Relaxed structures: Zr5Se4

A uniaxial stress strained Zr5Se4 along [110]. Positive strain is tensile. The atoms and the rest of the lattice relaxed, so that the only stress is the imposed one.

Zr5Se4 (I4/m), -2% uniaxial strain along [110], relaxed in r2SCAN (VASP):
{"group": "C2/m", "cell": {"a": 14.487, "b": 3.679, "c": 10.325, "beta": 133.78}, "sites": [["Se", "4i", 0.055, 0, 0.7803], ["Se", "4i", 0.2326, 0.5, 0.6788], ["Zr", "2a", 0, 0, 0], ["Zr", "4i", 0.1313, 0.5, 0.3319], ["Zr", "4i", 0.1919, 0.5, 0.0585]]}

Zr5Se4 (I4/m), -2% uniaxial strain along [110], relaxed in PBEsol (VASP):
{"group": "C2/m", "cell": {"a": 14.332, "b": 3.63, "c": 10.206, "beta": 133.79}, "sites": [["Se", "4i", 0.0548, 0, 0.7785], ["Se", "4i", 0.2303, 0.5, 0.6773], ["Zr", "2a", 0, 0, 0], ["Zr", "4i", 0.131, 0.5, 0.3307], ["Zr", "4i", 0.1919, 0.5, 0.0588]]}

Zr5Se4 (I4/m), -1% uniaxial strain along [110], relaxed in r2SCAN (VASP):
{"group": "C2/m", "cell": {"a": 14.635, "b": 3.671, "c": 10.389, "beta": 134.4}, "sites": [["Se", "4i", 0.0548, 0, 0.7824], ["Se", "4i", 0.2311, 0.5, 0.6769], ["Zr", "2a", 0, 0, 0], ["Zr", "4i", 0.1317, 0.5, 0.3301], ["Zr", "4i", 0.194, 0.5, 0.0613]]}

Zr5Se4 (I4/m), +1% uniaxial strain along [110], relaxed in r2SCAN (VASP):
{"group": "C2/m", "cell": {"a": 14.719, "b": 3.654, "c": 10.451, "beta": 134.42}, "sites": [["Se", "4i", 0.0552, 0, 0.7837], ["Se", "4i", 0.2319, 0.5, 0.6774], ["Zr", "2a", 0, 0, 0], ["Zr", "4i", 0.1316, 0.5, 0.3303], ["Zr", "4i", 0.1944, 0.5, 0.0619]]}

Zr5Se4 (I4/m), +2% uniaxial strain along [110], relaxed in r2SCAN (VASP):
{"group": "C2/m", "cell": {"a": 14.665, "b": 3.644, "c": 10.458, "beta": 133.88}, "sites": [["Se", "4i", 0.0557, 0, 0.7833], ["Se", "4i", 0.2339, 0.5, 0.6795], ["Zr", "2a", 0, 0, 0], ["Zr", "4i", 0.1312, 0.5, 0.3324], ["Zr", "4i", 0.1927, 0.5, 0.0599]]}

Zr5Se4 (I4/m), +2% uniaxial strain along [110], relaxed in PBEsol (VASP):
{"group": "C2/m", "cell": {"a": 14.527, "b": 3.593, "c": 10.35, "beta": 133.9}, "sites": [["Se", "4i", 0.0561, 0, 0.7824], ["Se", "4i", 0.2318, 0.5, 0.6777], ["Zr", "2a", 0, 0, 0], ["Zr", "4i", 0.1306, 0.5, 0.3309], ["Zr", "4i", 0.193, 0.5, 0.0609]]}

Zr5Se4 (I4/m), +2% uniaxial strain along [110], other dimensions held, relaxed in r2SCAN (VASP):
{"group": "C2/m", "cell": {"a": 14.782, "b": 3.663, "c": 10.558, "beta": 134.43}, "sites": [["Se", "4i", 0.0549, 0, 0.3219], ["Se", "4i", 0.2308, 0.5, 0.7867], ["Zr", "2a", 0, 0, 0], ["Zr", "4i", 0.1317, 0.5, 0.9374], ["Zr", "4i", 0.1991, 0.5, 0.3309]]}

Zr5Se4 (I4/m), +2% uniaxial strain along [110], other dimensions held, relaxed in PBEsol (VASP):
{"group": "C2/m", "cell": {"a": 14.624, "b": 3.613, "c": 10.444, "beta": 134.43}, "sites": [["Se", "4i", 0.0549, 0, 0.3238], ["Se", "4i", 0.2294, 0.5, 0.7857], ["Zr", "2a", 0, 0, 0], ["Zr", "4i", 0.131, 0.5, 0.9366], ["Zr", "4i", 0.1986, 0.5, 0.3296]]}
